Crystal record: TlYbS2 (P63/mmc)

TlYbS2 was modelled from CsYbS2 (P63/mmc) by replacing Cs by Tl.

We optimised the atoms and lattice with plane-wave HSE06 in VASP, keeping the symmetry. For comparison we relaxed it with r2SCAN (VASP).

Computing times, on virtual CPUs of a shared Intel Xeon server
Method | k-points | One run
HSE06 (VASP) | 3×3×1 | 4.4 min on 1 CPU
r2SCAN (VASP) | 7×7×2 | 2 min on 1 CPU
MS2 (VASP) | 7×7×2 | 4.4 min on 2 CPUs
SCAN+rVV10 (VASP) | 7×7×2 | 3 min on 2 CPUs
DD-PBE0 (VASP) | 4×4×1 | 3.9 min on 2 CPUs
One run is the wall time to compute the 8-atom cell from scratch, at fixed geometry with those k-points, plus any analysis of its bands, orbitals and charges, which differs between methods. One run of DD-PBE0 (VASP) leaves out the run for its permittivity. Semilocal runs correct the energies, forces and stresses of HSE06 (VASP) for a coarse k-mesh, and a single run's time leaves them out.

Spin-orbit coupling is left out of the properties listed below, though the crystal holds Tl. The formation energy's elemental references include the S8 molecule. HSE06: The 4f electrons are frozen in the core as in Yb3+, so there are no 4f levels or moments. r2SCAN: The 4f electrons are frozen in the core as in Yb3+, so there are no 4f levels or moments. The HSE06 k-mesh is coarse, which can put its gap about 0.1 eV off.

The crystal is hexagonal (P63/mmc). Its primitive cell in POSCAR format:
TlYbS2
1.0
3.929 0 0
-1.9645 3.4027 0
0 0 15.0624
S Tl Yb
4 2 2
Direct
0.3333 0.6667 0.5969
0.6667 0.3333 0.4031
0.6667 0.3333 0.0969
0.3333 0.6667 0.9031
0.3333 0.6667 0.25
0.6667 0.3333 0.75
0 0 0
0 0 0.5

Property | Method and value
Band gap (eV) | HSE06 gives 1.82, r2SCAN gives 1.51
Formation energy (eV/atom) | r2SCAN gives −1.745
Volume per atom (Å³) | HSE06 gives 25.17, r2SCAN gives 25.12
Bulk modulus (GPa) | HSE06 gives 50, r2SCAN gives 53

In HSE06 the valence edge is mainly S p and Tl s. In ABINIT, PBEsol gives a band gap of 0.00 eV (while in VASP it gives 1.05 eV) and a formation energy of −1.215 eV/atom (while in VASP it gives −1.506 eV/atom). All-electron LDA in the program FLEUR disagrees on the band gap, giving 0.00 eV. Local-orbital LDA in the program PySCF disagrees on the band gap, giving 0.00 eV.

The measured lattice constant a is 3.9454 Å at 273 K (Ferreira et al., 2020; one of 2 reports), while HSE06 gives 3.929 Å. The measured lattice constant c is 15.277 Å at 273 K (Ferreira et al., 2020), while HSE06 gives 15.062 Å. The measured volume per atom is 25.74 Å³ at 273 K (Ferreira et al., 2020), while HSE06 gives 25.17 Å³.

At 0 K, PBEsol in the program VASP finds no imaginary vibration at the zone centre, though the machine-learned potential MACE-MPA-0 finds almost no stiffness against one strain.